Relaxed structures: LiUO3

In LiUO3, one Li atom in 8 was replaced by Na, Hg or Pb. All runs used one cell of 40 atoms, in which the atoms and the lattice relaxed.

LiUO3 (R3c), spin-polarized, relaxed in PBEsol:
{"group": "R3c", "cell": {"a": 5.412, "c": 14.875}, "sites": [["Li", "6a", 0, 0, 0.0421], ["O", "18b", 0.0271, 0.3451, 0.3474], ["U", "6a", 0, 0, 0.2686]]}

LiUO3 (R3c), spin-polarized, relaxed in PBEsol+U:
{"group": "R3c", "cell": {"a": 5.43, "c": 15.007}, "sites": [["Li", "6a", 0, 0, 0.0366], ["O", "18b", 0.0246, 0.3418, 0.3491], ["U", "6a", 0, 0, 0.2691]]}

Na substituting for Li in LiUO3 (R3c), 1 in 8, spin-polarized, relaxed in PBEsol:
{"group": "R3", "cell": {"a": 10.917, "c": 14.908}, "sites": [["Li", "3a", 0, 0, 0.4438], ["Li", "9b", 0.0001, 0.5011, 0.4563], ["Li", "9b", 0.0021, 0.5016, 0.9814], ["Na", "3a", 0, 0, 0.9499], ["O", "9b", 0.0104, 0.8441, 0.6525], ["O", "9b", 0.0127, 0.169, 0.1477], ["O", "9b", 0.0147, 0.668, 0.1491], ["O", "9b", 0.0151, 0.3416, 0.6523], ["O", "9b", 0.1422, 0.6752, 0.6533], ["O", "9b", 0.1585, 0.4905, 0.1465], ["O", "9b", 0.1586, 0.1488, 0.3186], ["O", "9b", 0.1632, 0.0114, 0.8205], ["U", "3a", 0, 0, 0.2283], ["U", "3a", 0, 0, 0.7332], ["U", "9b", 0.0073, 0.5037, 0.231], ["U", "9b", 0.1675, 0.3354, 0.0646]]}

Na substituting for Li in LiUO3 (R3c), 1 in 8, spin-polarized, relaxed in PBEsol+U:
{"group": "R3", "cell": {"a": 10.944, "c": 15.029}, "sites": [["Li", "3a", 0, 0, 0.4445], ["Li", "9b", 0.0013, 0.5016, 0.4655], ["Li", "9b", 0.0029, 0.5018, 0.985], ["Na", "3a", 0, 0, 0.9474], ["O", "9b", 0.0077, 0.843, 0.6512], ["O", "9b", 0.0109, 0.1681, 0.1471], ["O", "9b", 0.0135, 0.3414, 0.6504], ["O", "9b", 0.0139, 0.6676, 0.148], ["O", "9b", 0.1417, 0.6726, 0.6504], ["O", "9b", 0.1583, 0.4916, 0.145], ["O", "9b", 0.1596, 0.1496, 0.3177], ["O", "9b", 0.1639, 0.0119, 0.82], ["U", "3a", 0, 0, 0.2279], ["U", "3a", 0, 0, 0.7323], ["U", "9b", 0.0083, 0.5046, 0.2308], ["U", "9b", 0.1669, 0.3346, 0.0639]]}

Hg substituting for Li in LiUO3 (R3c), 1 in 8, spin-polarized, relaxed in PBEsol:
{"group": "R3", "cell": {"a": 10.88, "c": 15.119}, "sites": [["Hg", "3a", 0, 0, 0.9613], ["Li", "3a", 0, 0, 0.5306], ["Li", "9b", 0.1644, 0.825, 0.2866], ["Li", "9b", 0.1668, 0.8216, 0.784], ["O", "9b", 0.004, 0.6868, 0.494], ["O", "9b", 0.0047, 0.3211, 0.9776], ["O", "9b", 0.0187, 0.8615, 0.6401], ["O", "9b", 0.0247, 0.1758, 0.1485], ["O", "9b", 0.1193, 0.6865, 0.6747], ["O", "9b", 0.1585, 0.1541, 0.3145], ["O", "9b", 0.1603, 0.4881, 0.1549], ["O", "9b", 0.1679, 0.4925, 0.4679], ["U", "3a", 0, 0, 0.229], ["U", "3a", 0, 0, 0.7306], ["U", "9b", 0.1625, 0.3399, 0.5645], ["U", "9b", 0.1702, 0.822, 0.0676]]}

Hg substituting for Li in LiUO3 (R3c), 1 in 8, spin-polarized, relaxed in PBEsol+U (doubtful):
{"group": "R3", "cell": {"a": 10.954, "c": 15.143}, "sites": [["Hg", "3a", 0, 0, 0.97], ["Li", "3a", 0, 0, 0.5263], ["Li", "9b", 0.1653, 0.8286, 0.2909], ["Li", "9b", 0.1668, 0.823, 0.7848], ["O", "9b", 0.0018, 0.3235, 0.9812], ["O", "9b", 0.0034, 0.686, 0.4869], ["O", "9b", 0.0146, 0.8548, 0.6421], ["O", "9b", 0.0223, 0.1754, 0.147], ["O", "9b", 0.1321, 0.6842, 0.6674], ["O", "9b", 0.1603, 0.1548, 0.3124], ["O", "9b", 0.163, 0.4917, 0.154], ["O", "9b", 0.1675, 0.005, 0.811], ["U", "3a", 0, 0, 0.2271], ["U", "3a", 0, 0, 0.7318], ["U", "9b", 0.1611, 0.3342, 0.5636], ["U", "9b", 0.1722, 0.824, 0.0658]]}

Pb substituting for Li in LiUO3 (R3c), 1 in 8, spin-polarized, relaxed in PBEsol:
{"group": "R3", "cell": {"a": 11.072, "c": 14.893}, "sites": [["Li", "3a", 0, 0, 0.4371], ["Li", "9b", 0.0002, 0.5051, 0.4595], ["Li", "9b", 0.0017, 0.5043, 0.9872], ["O", "9b", 0.0092, 0.8477, 0.6547], ["O", "9b", 0.0118, 0.3397, 0.6502], ["O", "9b", 0.0131, 0.1655, 0.1391], ["O", "9b", 0.0214, 0.6675, 0.1479], ["O", "9b", 0.1249, 0.6757, 0.6522], ["O", "9b", 0.1559, 0.1463, 0.3157], ["O", "9b", 0.1628, 0.4961, 0.1442], ["O", "9b", 0.1652, 0.0138, 0.8246], ["Pb", "3a", 0, 0, 0.9702], ["U", "3a", 0, 0, 0.2242], ["U", "3a", 0, 0, 0.7371], ["U", "9b", 0.0165, 0.5071, 0.2309], ["U", "9b", 0.1697, 0.3425, 0.0633]]}
